Relaxed structures: MoSTe

Sheets with different numbers of (100) layers were taken from layered MoSTe, stacked as in the bulk. Indices refer to the conventional cell of the ordered crystal (Cm). Each sheet stands free in vacuum, and its atoms and in-plane lattice relaxed.

A sheet of MoSTe (Cm), 3 layers, relaxed in PBE+D3(BJ) (VASP):
18
Lattice="3.3249 0 0 0 5.7175 0 0 0 30.0043" pbc="T T F"
Te 1.662 0.937 6.45
S 0 3.763 6.784
Mo 1.662 2.905 8.325
Mo 0 5.603 8.311
S 0 3.776 9.855
Te 1.662 0.917 10.178
Te 0 2.334 13.144
S 1.662 5.141 13.472
Mo 1.662 1.268 14.994
Mo 0 4.297 15.022
S 1.662 5.168 16.548
Te 0 2.301 16.861
Te 1.662 3.717 19.832
S 0 0.817 20.157
Mo 0 2.657 21.688
Mo 1.662 5.685 21.701
S 0 0.829 23.234
Te 1.662 3.704 23.555
